Relaxed structures: MgTiO3

In MgTiO3, one Ti atom in 8 was replaced by Na, Sn or Te. All runs used one cell of 40 atoms, in which the atoms and the lattice relaxed.

Na substituting for Ti in MgTiO3 (R-3), 1 in 8, spin-polarized, relaxed in HSE06:
{"group": "R3", "cell": {"a": 10.175, "c": 14.009}, "sites": [["Mg", "3a", 0, 0, 0.1465], ["Mg", "3a", 0, 0, 0.842], ["Mg", "9b", 0.0107, 0.5079, 0.8538], ["Mg", "9b", 0.1662, 0.3355, 0.4716], ["Na", "3a", 0, 0, 0.6351], ["O", "9b", 0.0069, 0.3176, 0.0776], ["O", "9b", 0.0135, 0.8291, 0.0803], ["O", "9b", 0.0146, 0.6707, 0.5931], ["O", "9b", 0.0159, 0.8456, 0.7508], ["O", "9b", 0.0264, 0.2199, 0.5811], ["O", "9b", 0.1549, 0.4789, 0.5845], ["O", "9b", 0.1563, 0.0128, 0.2566], ["O", "9b", 0.1738, 0.1512, 0.4182], ["Ti", "3a", 0, 0, 0.3585], ["Ti", "9b", 0.1592, 0.8247, 0.6919], ["Ti", "9b", 0.1615, 0.3334, 0.9798]]}

Na substituting for Ti in MgTiO3 (R-3), 1 in 8, spin-polarized, relaxed in PBEsol:
{"group": "R3", "cell": {"a": 10.194, "c": 13.964}, "sites": [["Mg", "3a", 0, 0, 0.1446], ["Mg", "3a", 0, 0, 0.8402], ["Mg", "9b", 0.0092, 0.5038, 0.8549], ["Mg", "9b", 0.1667, 0.833, 0.4726], ["Na", "3a", 0, 0, 0.6287], ["O", "9b", 0.0075, 0.3183, 0.0796], ["O", "9b", 0.0136, 0.8287, 0.0791], ["O", "9b", 0.0137, 0.6709, 0.5914], ["O", "9b", 0.0144, 0.8457, 0.7507], ["O", "9b", 0.0292, 0.2233, 0.5829], ["O", "9b", 0.1562, 0.0138, 0.2562], ["O", "9b", 0.1569, 0.4827, 0.5854], ["O", "9b", 0.1746, 0.1509, 0.418], ["Ti", "3a", 0, 0, 0.3571], ["Ti", "9b", 0.0017, 0.5049, 0.3583], ["Ti", "9b", 0.1661, 0.3344, 0.9806]]}

Na substituting for Ti in MgTiO3 (R-3), 1 in 8, spin-polarized, relaxed in r2SCAN:
{"group": "R3", "cell": {"a": 10.193, "c": 13.992}, "sites": [["Mg", "3a", 0, 0, 0.1462], ["Mg", "3a", 0, 0, 0.8412], ["Mg", "9b", 0.0098, 0.5066, 0.8538], ["Mg", "9b", 0.1664, 0.3349, 0.4729], ["Na", "3a", 0, 0, 0.6327], ["O", "9b", 0.0073, 0.3183, 0.0785], ["O", "9b", 0.0132, 0.829, 0.0802], ["O", "9b", 0.0141, 0.8454, 0.7508], ["O", "9b", 0.0146, 0.6713, 0.5919], ["O", "9b", 0.0262, 0.2196, 0.5819], ["O", "9b", 0.1563, 0.0126, 0.2561], ["O", "9b", 0.1563, 0.4811, 0.5841], ["O", "9b", 0.1742, 0.152, 0.4186], ["Ti", "3a", 0, 0, 0.3587], ["Ti", "9b", 0.0004, 0.507, 0.3588], ["Ti", "9b", 0.1628, 0.3334, 0.9794]]}

Sn substituting for Ti in MgTiO3 (R-3), 1 in 8, relaxed in HSE06:
{"group": "R3", "cell": {"a": 10.142, "c": 13.905}, "sites": [["Mg", "3a", 0, 0, 0.1453], ["Mg", "3a", 0, 0, 0.8571], ["Mg", "9b", 0.0009, 0.5, 0.1446], ["Mg", "9b", 0.0021, 0.5003, 0.8551], ["O", "9b", 0.009, 0.3212, 0.0796], ["O", "9b", 0.0091, 0.8235, 0.0797], ["O", "9b", 0.0124, 0.8504, 0.747], ["O", "9b", 0.019, 0.6743, 0.5874], ["O", "9b", 0.0206, 0.1874, 0.5844], ["O", "9b", 0.157, 0.4831, 0.5887], ["O", "9b", 0.1577, 0.0124, 0.2538], ["O", "9b", 0.1752, 0.1549, 0.4125], ["Sn", "3a", 0, 0, 0.6456], ["Ti", "3a", 0, 0, 0.3552], ["Ti", "9b", 0.1662, 0.8312, 0.9779], ["Ti", "9b", 0.1675, 0.3396, 0.6881]]}

Sn substituting for Ti in MgTiO3 (R-3), 1 in 8, relaxed in PBEsol:
{"group": "R3", "cell": {"a": 10.162, "c": 13.896}, "sites": [["Mg", "3a", 0, 0, 0.1454], ["Mg", "3a", 0, 0, 0.8568], ["Mg", "9b", 0.0008, 0.4998, 0.1445], ["Mg", "9b", 0.0024, 0.5009, 0.855], ["O", "9b", 0.0095, 0.3212, 0.0801], ["O", "9b", 0.0095, 0.8238, 0.0802], ["O", "9b", 0.0126, 0.8504, 0.7474], ["O", "9b", 0.0193, 0.6744, 0.587], ["O", "9b", 0.0204, 0.1885, 0.584], ["O", "9b", 0.1571, 0.4829, 0.5883], ["O", "9b", 0.1574, 0.0123, 0.2535], ["O", "9b", 0.1754, 0.155, 0.4129], ["Sn", "3a", 0, 0, 0.6446], ["Ti", "3a", 0, 0, 0.3557], ["Ti", "9b", 0.1663, 0.8313, 0.9776], ["Ti", "9b", 0.1676, 0.3401, 0.6886]]}

Sn substituting for Ti in MgTiO3 (R-3), 1 in 8, relaxed in r2SCAN:
{"group": "R3", "cell": {"a": 10.164, "c": 13.913}, "sites": [["Mg", "3a", 0, 0, 0.1458], ["Mg", "3a", 0, 0, 0.8567], ["Mg", "9b", 0.0009, 0.5, 0.1452], ["Mg", "9b", 0.002, 0.5003, 0.8546], ["O", "9b", 0.0092, 0.3218, 0.0802], ["O", "9b", 0.0093, 0.8241, 0.0801], ["O", "9b", 0.0117, 0.8502, 0.7473], ["O", "9b", 0.0186, 0.6744, 0.5867], ["O", "9b", 0.0201, 0.1875, 0.5841], ["O", "9b", 0.1575, 0.0117, 0.2534], ["O", "9b", 0.1575, 0.4834, 0.5882], ["O", "9b", 0.1754, 0.1556, 0.413], ["Sn", "3a", 0, 0, 0.6452], ["Ti", "3a", 0, 0, 0.3559], ["Ti", "9b", 0.1661, 0.8311, 0.9773], ["Ti", "9b", 0.1673, 0.3395, 0.6888]]}

Te substituting for Ti in MgTiO3 (R-3), 1 in 8, relaxed in HSE06:
{"group": "R3", "cell": {"a": 10.221, "c": 13.837}, "sites": [["Mg", "3a", 0, 0, 0.1436], ["Mg", "3a", 0, 0, 0.8587], ["Mg", "9b", 0.0075, 0.5024, 0.855], ["Mg", "9b", 0.1661, 0.3336, 0.4768], ["O", "9b", 0.009, 0.8228, 0.0792], ["O", "9b", 0.0105, 0.3211, 0.0813], ["O", "9b", 0.0131, 0.8538, 0.7443], ["O", "9b", 0.0195, 0.6762, 0.5859], ["O", "9b", 0.0215, 0.2052, 0.5875], ["O", "9b", 0.1581, 0.0158, 0.2546], ["O", "9b", 0.1588, 0.4907, 0.5897], ["O", "9b", 0.1742, 0.1552, 0.4142], ["Te", "3a", 0, 0, 0.6425], ["Ti", "3a", 0, 0, 0.3553], ["Ti", "9b", 0.1611, 0.8271, 0.9781], ["Ti", "9b", 0.1623, 0.3412, 0.6867]]}

Te substituting for Ti in MgTiO3 (R-3), 1 in 8, relaxed in PBEsol:
{"group": "R3", "cell": {"a": 10.223, "c": 13.855}, "sites": [["Mg", "3a", 0, 0, 0.1443], ["Mg", "3a", 0, 0, 0.8579], ["Mg", "9b", 0.0069, 0.5031, 0.8544], ["Mg", "9b", 0.1662, 0.3338, 0.477], ["O", "9b", 0.0099, 0.8244, 0.0795], ["O", "9b", 0.0106, 0.3216, 0.0805], ["O", "9b", 0.0151, 0.8515, 0.7474], ["O", "9b", 0.0194, 0.6765, 0.5866], ["O", "9b", 0.0211, 0.2011, 0.5859], ["O", "9b", 0.1579, 0.0149, 0.2539], ["O", "9b", 0.1582, 0.4886, 0.5886], ["O", "9b", 0.1744, 0.1548, 0.4144], ["Te", "3a", 0, 0, 0.6408], ["Ti", "3a", 0, 0, 0.3558], ["Ti", "9b", 0.1631, 0.8294, 0.9773], ["Ti", "9b", 0.165, 0.341, 0.6881]]}

Te substituting for Ti in MgTiO3 (R-3), 1 in 8, relaxed in r2SCAN:
{"group": "R3", "cell": {"a": 10.236, "c": 13.852}, "sites": [["Mg", "3a", 0, 0, 0.1445], ["Mg", "3a", 0, 0, 0.8577], ["Mg", "9b", 0.0071, 0.5027, 0.8543], ["Mg", "9b", 0.1662, 0.334, 0.4774], ["O", "9b", 0.0095, 0.8241, 0.0796], ["O", "9b", 0.0105, 0.3218, 0.0813], ["O", "9b", 0.0132, 0.8525, 0.7457], ["O", "9b", 0.019, 0.6763, 0.5858], ["O", "9b", 0.0209, 0.2033, 0.5868], ["O", "9b", 0.1579, 0.0147, 0.2541], ["O", "9b", 0.1589, 0.49, 0.5887], ["O", "9b", 0.1744, 0.1555, 0.4148], ["Te", "3a", 0, 0, 0.641], ["Ti", "3a", 0, 0, 0.3562], ["Ti", "9b", 0.162, 0.8282, 0.9772], ["Ti", "9b", 0.1634, 0.3407, 0.6879]]}
